Relaxed structures: K3NbSe2Te2

In K3NbSe2Te2, every K atom was replaced by Na, Rb, Ag or Cs. Each began in the structure of K3NbSe2Te2, and the atoms and the lattice relaxed within its symmetry.

K3NbSe2Te2 (Fmm2), relaxed in PBEsol (GPAW):
{"group": "Fmm2", "cell": {"a": 10.679, "b": 12.341, "c": 8.394}, "sites": [["K", "4a", 0, 0, 0.9987], ["K", "8b", 0.25, 0.25, 0.0872], ["Nb", "4a", 0, 0, 0.5131], ["Se", "8d", 0.1803, 0, 0.6787], ["Te", "8c", 0, 0.1783, 0.3392]]}

K3NbSe2Te2 (Fmm2), relaxed in PBEsol+D3(BJ) (our DFT code):
{"group": "Fmm2", "cell": {"a": 10.527, "b": 11.902, "c": 8.133}, "sites": [["K", "4a", 0, 0, 0.0035], ["K", "8b", 0.25, 0.25, 0.0786], ["Nb", "4a", 0, 0, 0.5162], ["Se", "8d", 0.183, 0, 0.6868], ["Te", "8c", 0, 0.184, 0.3358]]}

K3NbSe2Te2 (Fmm2), relaxed in r2SCAN+rVV10+SOC (our DFT code):
{"group": "Fmm2", "cell": {"a": 10.771, "b": 12.344, "c": 8.454}, "sites": [["K", "4a", 0, 0, 0.9991], ["K", "8b", 0.25, 0.25, 0.0871], ["Nb", "4a", 0, 0, 0.5133], ["Se", "8d", 0.1794, 0, 0.6782], ["Te", "8c", 0, 0.1796, 0.3396]]}

Na3NbSe2Te2 (Fmm2), relaxed in PBEsol (GPAW):
{"group": "Fmm2", "cell": {"a": 10.042, "b": 11.455, "c": 7.8}, "sites": [["Na", "4a", 0, 0, 0.002], ["Na", "8b", 0.25, 0.25, 0.0774], ["Nb", "4a", 0, 0, 0.5172], ["Se", "8d", 0.1919, 0, 0.6949], ["Te", "8c", 0, 0.1928, 0.3292]]}

Na3NbSe2Te2 (Fmm2), relaxed in r2SCAN (our DFT code):
{"group": "Fmm2", "cell": {"a": 10.07, "b": 11.637, "c": 8.062}, "sites": [["Na", "4a", 0, 0, 0.993], ["Na", "8b", 0.25, 0.25, 0.0888], ["Nb", "4a", 0, 0, 0.5126], ["Se", "8d", 0.1916, 0, 0.6852], ["Te", "8c", 0, 0.1929, 0.3343]]}

Na3NbSe2Te2 (Fmm2), relaxed in PBEsol+D3(BJ) (our DFT code):
{"group": "Fmm2", "cell": {"a": 9.818, "b": 11.096, "c": 7.579}, "sites": [["Na", "4a", 0, 0, 0.007], ["Na", "8b", 0.25, 0.25, 0.0695], ["Nb", "4a", 0, 0, 0.5201], ["Se", "8d", 0.1966, 0, 0.7023], ["Te", "8c", 0, 0.1981, 0.3257]]}

Na3NbSe2Te2 (Fmm2), relaxed in r2SCAN+rVV10+SOC (our DFT code):
{"group": "Fmm2", "cell": {"a": 9.982, "b": 11.515, "c": 7.971}, "sites": [["Na", "4a", 0, 0, 0.9962], ["Na", "8b", 0.25, 0.25, 0.0851], ["Nb", "4a", 0, 0, 0.5135], ["Se", "8d", 0.1932, 0, 0.6881], ["Te", "8c", 0, 0.1948, 0.3331]]}

Rb3NbSe2Te2 (Fmm2), relaxed in PBEsol (GPAW):
{"group": "Fmm2", "cell": {"a": 10.871, "b": 12.977, "c": 8.744}, "sites": [["Nb", "4a", 0, 0, 0.5103], ["Rb", "4a", 0, 0, 0.9962], ["Rb", "8b", 0.25, 0.25, 0.0946], ["Se", "8d", 0.1769, 0, 0.6693], ["Te", "8c", 0, 0.1696, 0.344]]}

Rb3NbSe2Te2 (Fmm2), relaxed in r2SCAN (our DFT code):
{"group": "Fmm2", "cell": {"a": 11.123, "b": 13.099, "c": 8.9}, "sites": [["Nb", "4a", 0, 0, 0.5101], ["Rb", "4a", 0, 0, 0.9955], ["Rb", "8b", 0.25, 0.25, 0.096], ["Se", "8d", 0.1736, 0, 0.6669], ["Te", "8c", 0, 0.1696, 0.3454]]}

Rb3NbSe2Te2 (Fmm2), relaxed in PBEsol+D3(BJ) (our DFT code):
{"group": "Fmm2", "cell": {"a": 10.742, "b": 12.473, "c": 8.452}, "sites": [["Nb", "4a", 0, 0, 0.5131], ["Rb", "4a", 0, 0, 0.0009], ["Rb", "8b", 0.25, 0.25, 0.0859], ["Se", "8d", 0.179, 0, 0.6775], ["Te", "8c", 0, 0.1759, 0.3406]]}

Rb3NbSe2Te2 (Fmm2), relaxed in r2SCAN+rVV10+SOC (our DFT code):
{"group": "Fmm2", "cell": {"a": 11.033, "b": 12.87, "c": 8.757}, "sites": [["Nb", "4a", 0, 0, 0.5115], ["Rb", "4a", 0, 0, 0.9979], ["Rb", "8b", 0.25, 0.25, 0.0917], ["Se", "8d", 0.1751, 0, 0.6708], ["Te", "8c", 0, 0.1722, 0.3439]]}

Ag3NbSe2Te2 (Fmm2), unstable to distortion according to a learned potential, relaxed in PBEsol (GPAW):
{"group": "Fmm2", "cell": {"a": 10.235, "b": 12.173, "c": 6.366}, "sites": [["Ag", "4a", 0, 0, 0.9712], ["Ag", "8b", 0.25, 0.25, 0.2068], ["Nb", "4a", 0, 0, 0.4808], ["Se", "8d", 0.1897, 0, 0.6965], ["Te", "8c", 0, 0.1792, 0.2318]]}

Ag3NbSe2Te2 (Fmm2), unstable to distortion according to a learned potential, relaxed in r2SCAN (our DFT code):
{"group": "Fmm2", "cell": {"a": 10.369, "b": 12.543, "c": 6.591}, "sites": [["Ag", "4a", 0, 0, 0.9706], ["Ag", "8b", 0.25, 0.25, 0.2211], ["Nb", "4a", 0, 0, 0.4749], ["Se", "8d", 0.1851, 0, 0.6849], ["Te", "8c", 0, 0.1758, 0.2324]]}

Ag3NbSe2Te2 (Fmm2), unstable to distortion according to a learned potential, relaxed in PBEsol+D3(BJ) (our DFT code) (doubtful: it relaxed to a cell whose proportions differ from the given one's by over 8%):
{"group": "Fmm2", "cell": {"a": 10.316, "b": 11.437, "c": 6.279}, "sites": [["Ag", "4a", 0, 0, 0.9757], ["Ag", "8b", 0.25, 0.25, 0.1834], ["Nb", "4a", 0, 0, 0.4904], ["Se", "8d", 0.191, 0, 0.7066], ["Te", "8c", 0, 0.188, 0.2381]]}

Ag3NbSe2Te2 (Fmm2), unstable to distortion according to a learned potential, relaxed in r2SCAN+rVV10+SOC (our DFT code):
{"group": "Fmm2", "cell": {"a": 10.39, "b": 12.247, "c": 6.516}, "sites": [["Ag", "4a", 0, 0, 0.9703], ["Ag", "8b", 0.25, 0.25, 0.2151], ["Nb", "4a", 0, 0, 0.4778], ["Se", "8d", 0.1862, 0, 0.6891], ["Te", "8c", 0, 0.1787, 0.2328]]}

Cs3NbSe2Te2 (Fmm2), relaxed in PBEsol (GPAW):
{"group": "Fmm2", "cell": {"a": 11.113, "b": 13.635, "c": 9.107}, "sites": [["Cs", "4a", 0, 0, 0.9941], ["Cs", "8b", 0.25, 0.25, 0.1], ["Nb", "4a", 0, 0, 0.5083], ["Se", "8d", 0.1728, 0, 0.6612], ["Te", "8c", 0, 0.161, 0.3488]]}

Cs3NbSe2Te2 (Fmm2), relaxed in r2SCAN (our DFT code):
{"group": "Fmm2", "cell": {"a": 11.456, "b": 13.768, "c": 9.279}, "sites": [["Cs", "4a", 0, 0, 0.994], ["Cs", "8b", 0.25, 0.25, 0.1003], ["Nb", "4a", 0, 0, 0.5086], ["Se", "8d", 0.1685, 0, 0.659], ["Te", "8c", 0, 0.1608, 0.3504]]}

Cs3NbSe2Te2 (Fmm2), relaxed in PBEsol+D3(BJ) (our DFT code):
{"group": "Fmm2", "cell": {"a": 10.969, "b": 13.169, "c": 8.828}, "sites": [["Cs", "4a", 0, 0, 0.9977], ["Cs", "8b", 0.25, 0.25, 0.0935], ["Nb", "4a", 0, 0, 0.5103], ["Se", "8d", 0.1749, 0, 0.6678], ["Te", "8c", 0, 0.1662, 0.3458]]}

Cs3NbSe2Te2 (Fmm2), relaxed in r2SCAN+rVV10+SOC (our DFT code):
{"group": "Fmm2", "cell": {"a": 11.343, "b": 13.52, "c": 9.12}, "sites": [["Cs", "4a", 0, 0, 0.9963], ["Cs", "8b", 0.25, 0.25, 0.0963], ["Nb", "4a", 0, 0, 0.5099], ["Se", "8d", 0.1702, 0, 0.6628], ["Te", "8c", 0, 0.1634, 0.3489]]}

Ag3NbSe2Te2 (Fmm2), held on the lattice of K3NbSe2Te2, relaxed in HSE06 (our DFT code):
{"group": "Fmm2", "cell": {"a": 10.885, "b": 12.675, "c": 8.612}, "sites": [["Ag", "4a", 0, 0, 0.0968], ["Ag", "8b", 0.25, 0.25, 0.23], ["Nb", "4a", 0, 0, 0.4433], ["Se", "8d", 0.176, 0, 0.5962], ["Te", "8c", 0, 0.1839, 0.2649]]}

Ag3NbSe2Te2 (Fmm2), held on the lattice of K3NbSe2Te2, relaxed in PBEsol (GPAW):
{"group": "Fmm2", "cell": {"a": 10.678, "b": 12.341, "c": 8.394}, "sites": [["Ag", "4a", 0, 0, 0.1021], ["Ag", "8b", 0.25, 0.25, 0.2179], ["Nb", "4a", 0, 0, 0.4472], ["Se", "8d", 0.1818, 0, 0.6044], ["Te", "8c", 0, 0.1888, 0.2642]]}

Ag3NbSe2Te2 (Fmm2), held on the lattice of K3NbSe2Te2, relaxed in r2SCAN (our DFT code):
{"group": "Fmm2", "cell": {"a": 10.854, "b": 12.545, "c": 8.581}, "sites": [["Ag", "4a", 0, 0, 0.1005], ["Ag", "8b", 0.25, 0.25, 0.2233], ["Nb", "4a", 0, 0, 0.4455], ["Se", "8d", 0.1788, 0, 0.5994], ["Te", "8c", 0, 0.1868, 0.2654]]}

Ag3NbSe2Te2 (Fmm2), held on the lattice of K3NbSe2Te2, relaxed in PBEsol+D3(BJ) (our DFT code):
{"group": "Fmm2", "cell": {"a": 10.527, "b": 11.901, "c": 8.132}, "sites": [["Ag", "4a", 0, 0, 0.0918], ["Ag", "8b", 0.25, 0.25, 0.2048], ["Nb", "4a", 0, 0, 0.4539], ["Se", "8d", 0.1854, 0, 0.6171], ["Te", "8c", 0, 0.1937, 0.2664]]}

Ag3NbSe2Te2 (Fmm2), held on the lattice of K3NbSe2Te2, relaxed in r2SCAN+rVV10+SOC (our DFT code):
{"group": "Fmm2", "cell": {"a": 10.77, "b": 12.344, "c": 8.454}, "sites": [["Ag", "4a", 0, 0, 0.0965], ["Ag", "8b", 0.25, 0.25, 0.2178], ["Nb", "4a", 0, 0, 0.4483], ["Se", "8d", 0.1808, 0, 0.6048], ["Te", "8c", 0, 0.189, 0.2662]]}
